Relaxed structures: SnGe5

One point defect at a time was put into SnGe5: Sn-on-Ge antisite (site 10 of 10); Sn vacancy (site 1 of 2); Sn vacancy (site 2 of 2). The perfect cell has 36 atoms. Its lattice was held, and the atoms relaxed.

SnGe5 (Cm), relaxed in r2SCAN (VASP):
{"group": "Cm", "cell": {"a": 15.326, "b": 4.102, "c": 9.82, "beta": 105.88}, "sites": [["Ge", "2a", 0.0813, 0, 0.5955], ["Ge", "2a", 0.0924, 0.5, 0.7423], ["Ge", "2a", 0.1431, 0, 0.2101], ["Ge", "2a", 0.2015, 0, 0.4714], ["Ge", "2a", 0.2423, 0.5, 0.9239], ["Ge", "2a", 0.2562, 0, 0.0727], ["Ge", "2a", 0.2924, 0.5, 0.5446], ["Ge", "2a", 0.3662, 0.5, 0.8], ["Ge", "2a", 0.4044, 0, 0.2462], ["Ge", "2a", 0.4629, 0, 0.8528], ["Sn", "2a", 0.0376, 0.5, 0.1281], ["Sn", "2a", 0.4198, 0.5, 0.4125]]}

SnGe5 (Cm), relaxed in PBEsol (GPAW):
{"group": "Cm", "cell": {"a": 15.3, "b": 4.106, "c": 9.814, "beta": 105.81}, "sites": [["Ge", "2a", 0.0812, 0, 0.5957], ["Ge", "2a", 0.0926, 0.5, 0.7423], ["Ge", "2a", 0.1426, 0, 0.2094], ["Ge", "2a", 0.2013, 0, 0.4707], ["Ge", "2a", 0.2424, 0.5, 0.9245], ["Ge", "2a", 0.2565, 0, 0.0729], ["Ge", "2a", 0.2921, 0.5, 0.5443], ["Ge", "2a", 0.3661, 0.5, 0.8001], ["Ge", "2a", 0.405, 0, 0.2472], ["Ge", "2a", 0.4627, 0, 0.8526], ["Sn", "2a", 0.0375, 0.5, 0.1274], ["Sn", "2a", 0.4199, 0.5, 0.413]]}

A neutral Sn-on-Ge antisite (site 10 of 10) in SnGe5 (Cm), 36-atom cell, relaxed in r2SCAN (VASP):
36
Lattice="-2.6944 0 9.4433 7.663 -6.1531 0.006 7.663 6.1531 0.006" pbc="T T T"
Sn 11.388 -2.051 0.711
Ge 3.731 -0.02 0.679
Ge 11.394 2.071 0.685
Sn 7.864 -4.118 1.22
Sn 7.864 0.016 1.22
Sn 7.935 4.102 1.206
Ge 1.637 0.01 1.977
Ge 9.3 2.041 1.983
Ge 9.166 -2.051 2.075
Ge 5.514 -4.113 2.328
Ge 5.514 0.011 2.328
Ge 5.645 4.102 2.415
Sn 5.33 -2.051 3.896
Sn 12.988 0.008 3.926
Sn 5.325 2.043 3.92
Ge 1.82 -0.002 4.445
Ge 9.459 -2.051 4.505
Ge 9.483 2.053 4.451
Ge 3.018 -2.051 5.14
Ge 10.675 0.002 5.147
Ge 3.012 2.049 5.141
Ge -0.359 0.001 5.617
Ge 7.304 2.05 5.623
Ge 7.29 -2.051 5.658
Ge 7.078 -4.121 7.01
Ge 7.078 0.019 7.01
Ge 7.075 4.102 7.016
Ge 3.461 -2.051 7.549
Ge 11.136 0.022 7.545
Ge 3.472 2.029 7.539
Ge 4.809 -4.096 8.06
Ge 4.809 -0.006 8.06
Ge 4.785 4.102 8.058
Ge 1.227 -2.051 8.721
Ge 8.904 0.095 8.666
Ge 1.241 1.956 8.661

A neutral Sn-on-Ge antisite (site 10 of 10) in SnGe5 (Cm), 36-atom cell, relaxed in PBEsol (GPAW):
36
Lattice="-2.6856 0 9.4393 7.65 -6.1591 0.0093 7.65 6.1591 0.0093" pbc="T T T"
Sn 11.372 -2.053 0.716
Ge 3.727 -0.02 0.683
Ge 11.377 2.073 0.692
Sn 7.852 -4.122 1.218
Sn 7.852 0.016 1.218
Sn 7.926 4.106 1.204
Ge 1.629 0.011 1.974
Ge 9.279 2.042 1.983
Ge 9.148 -2.053 2.066
Ge 5.512 -4.116 2.341
Ge 5.512 0.01 2.341
Ge 5.643 4.106 2.422
Sn 5.324 -2.053 3.901
Sn 12.966 0.008 3.931
Sn 5.316 2.045 3.922
Ge 1.816 -0.002 4.442
Ge 9.442 -2.053 4.501
Ge 9.466 2.056 4.451
Ge 3.014 -2.053 5.137
Ge 10.655 0.001 5.145
Ge 3.005 2.052 5.135
Ge -0.36 0.001 5.618
Ge 7.29 2.052 5.627
Ge 7.275 -2.053 5.662
Ge 7.071 -4.123 7.009
Ge 7.071 0.017 7.009
Ge 7.067 4.106 7.013
Ge 11.122 0.019 7.55
Ge 3.472 2.034 7.54
Ge 3.458 -2.053 7.553
Ge 4.803 -4.1 8.058
Ge 4.803 -0.006 8.058
Ge 4.781 4.106 8.055
Ge 1.228 -2.053 8.724
Ge 8.895 0.092 8.676
Ge 1.246 1.961 8.667

A neutral Sn vacancy (site 1 of 2) in SnGe5 (Cm), 36-atom cell, relaxed in r2SCAN (VASP):
35
Lattice="-2.6944 0 9.4433 7.663 -6.1531 0.006 7.663 6.1531 0.006" pbc="T T T"
Ge 11.427 -2.007 0.737
Ge 3.763 0 0.697
Ge 11.427 2.007 0.737
Sn 7.873 0 1.216
Sn 7.782 -4.149 1.291
Sn 7.782 4.149 1.291
Ge 9.247 -2.076 1.969
Ge 1.648 0 1.969
Ge 9.247 2.076 1.969
Ge 5.533 0 2.368
Ge 5.449 -4.626 2.531
Ge 5.449 4.626 2.531
Sn 5.346 -2.233 3.838
Sn 5.346 2.233 3.838
Ge 9.531 -2.023 4.437
Ge 9.531 2.023 4.437
Ge 1.819 0 4.454
Ge 10.894 0 4.976
Ge 3.034 -2.066 5.12
Ge 3.034 2.066 5.12
Ge -0.433 0 5.548
Ge 7.307 -2.061 5.618
Ge 7.307 2.061 5.618
Ge 7.083 -4.116 7.019
Ge 7.041 0 6.97
Ge 7.083 4.116 7.019
Ge 3.468 -2.061 7.54
Ge 11.142 0 7.456
Ge 3.468 2.061 7.54
Ge 4.79 -4.115 8.09
Ge 4.78 0 8.054
Ge 4.79 4.115 8.09
Ge 8.855 0 8.677
Ge 1.272 -2.057 8.758
Ge 1.272 2.057 8.758

A neutral Sn vacancy (site 1 of 2) in SnGe5 (Cm), 36-atom cell, relaxed in PBEsol (GPAW):
35
Lattice="-2.6856 0 9.4393 7.65 -6.1591 0.0093 7.65 6.1591 0.0093" pbc="T T T"
Ge 3.747 0 0.691
Ge 11.423 -2.013 0.767
Ge 11.423 2.013 0.767
Sn 7.869 0 1.221
Sn 7.735 -4.137 1.303
Sn 7.735 4.137 1.303
Ge 9.239 -2.088 1.993
Ge 1.623 0 1.951
Ge 9.239 2.088 1.993
Ge 5.534 0 2.374
Ge 5.447 -4.693 2.603
Ge 5.447 4.693 2.603
Sn 5.332 -2.238 3.844
Sn 5.332 2.238 3.844
Ge 1.774 0 4.444
Ge 9.552 -1.954 4.472
Ge 9.552 1.954 4.472
Ge 11.125 0 4.895
Ge 3.009 -2.069 5.102
Ge 3.009 2.069 5.102
Ge -0.545 0 5.456
Ge 7.315 -2.058 5.615
Ge 7.315 2.058 5.615
Ge 7.057 -4.134 6.999
Ge 7.023 0 6.978
Ge 7.057 4.134 6.999
Ge 11.105 0 7.429
Ge 3.458 -2.072 7.539
Ge 3.458 2.072 7.539
Ge 4.766 0 8.046
Ge 4.775 -4.129 8.088
Ge 4.775 4.129 8.088
Ge 8.863 0 8.69
Ge 1.264 -2.069 8.751
Ge 1.264 2.069 8.751

A neutral Sn vacancy (site 2 of 2) in SnGe5 (Cm), 36-atom cell, relaxed in r2SCAN (VASP):
35
Lattice="-2.6944 0 9.4433 7.663 -6.1531 0.006 7.663 6.1531 0.006" pbc="T T T"
Ge 3.794 0 0.711
Ge 11.32 -2.016 0.752
Ge 11.32 2.016 0.752
Sn 7.937 -3.913 1.263
Sn 7.937 3.913 1.263
Ge 5.984 0 1.924
Ge 9.149 -1.561 1.985
Ge 1.625 0 1.964
Ge 9.149 1.561 1.985
Ge 5.528 -4.087 2.33
Ge 5.528 4.087 2.33
Sn 5.406 -1.9 3.774
Sn 5.406 1.9 3.774
Sn 13.001 0 3.923
Ge 1.818 0 4.439
Ge 9.496 -2.001 4.45
Ge 9.496 2.001 4.45
Ge 3.068 -2.024 5.073
Ge 3.068 2.024 5.073
Ge 10.711 0 5.229
Ge 7.292 -2.008 5.646
Ge -0.354 0 5.643
Ge 7.292 2.008 5.646
Ge 7.036 -4.081 7.003
Ge 7.036 4.081 7.003
Ge 7.005 0 7.129
Ge 3.413 -2.055 7.558
Ge 11.145 0 7.638
Ge 3.413 2.055 7.558
Ge 4.784 -4.07 8.107
Ge 4.784 4.07 8.107
Ge 4.671 0 8.272
Ge 1.159 -2.079 8.732
Ge 1.159 2.079 8.732
Ge 8.902 0 8.761

A neutral Sn vacancy (site 2 of 2) in SnGe5 (Cm), 36-atom cell, relaxed in PBEsol (GPAW):
35
Lattice="-2.6856 0 9.4393 7.65 -6.1591 0.0093 7.65 6.1591 0.0093" pbc="T T T"
Ge 3.85 0 0.733
Ge 11.26 -2.021 0.764
Ge 11.26 2.021 0.764
Sn 7.926 -3.932 1.269
Sn 7.926 3.932 1.269
Ge 6.166 0 1.842
Ge 9.063 -1.535 1.986
Ge 1.649 0 1.964
Ge 9.063 1.535 1.986
Ge 5.505 -4.083 2.331
Ge 5.505 4.083 2.331
Sn 5.422 -1.864 3.744
Sn 5.422 1.864 3.744
Sn 12.97 0 3.926
Ge 9.48 -2.008 4.446
Ge 1.821 0 4.443
Ge 9.48 2.008 4.446
Ge 3.086 -2.023 5.064
Ge 3.086 2.023 5.064
Ge 10.686 0 5.237
Ge -0.358 0 5.634
Ge 7.278 -2.002 5.65
Ge 7.278 2.002 5.65
Ge 7.019 -4.087 6.999
Ge 7.019 4.087 6.999
Ge 6.98 0 7.145
Ge 3.41 -2.054 7.565
Ge 3.41 2.054 7.565
Ge 11.12 0 7.655
Ge 4.775 -4.073 8.112
Ge 4.775 4.073 8.112
Ge 4.66 0 8.34
Ge 1.154 -2.08 8.735
Ge 1.154 2.08 8.735
Ge 8.875 0 8.776
